Relaxed structures: Sc3BIn

In Sc3BIn, every Sc atom was replaced by Li, Mg or Ga. Each began in the structure of Sc3BIn, and the atoms and the lattice relaxed within its symmetry.

Ga3BIn (Pm-3m), unstable to distortion according to a learned potential, relaxed in PBEsol (GPAW):
{"group": "Pm-3m", "cell": {"a": 4.456}, "sites": [["B", "1b", 0.5, 0.5, 0.5], ["Ga", "3c", 0, 0.5, 0.5], ["In", "1a", 0, 0, 0]]}

Ga3BIn (Pm-3m), unstable to distortion according to a learned potential, relaxed in r2SCAN (VASP):
{"group": "Pm-3m", "cell": {"a": 4.471}, "sites": [["B", "1b", 0.5, 0.5, 0.5], ["Ga", "3c", 0, 0.5, 0.5], ["In", "1a", 0, 0, 0]]}

Li3BIn (Pm-3m), held on the lattice of Sc3BIn, relaxed in PBE (our DFT code):
{"group": "Pm-3m", "cell": {"a": 4.688}, "sites": [["B", "1b", 0.5, 0.5, 0.5], ["In", "1a", 0, 0, 0], ["Li", "3c", 0, 0.5, 0.5]]}
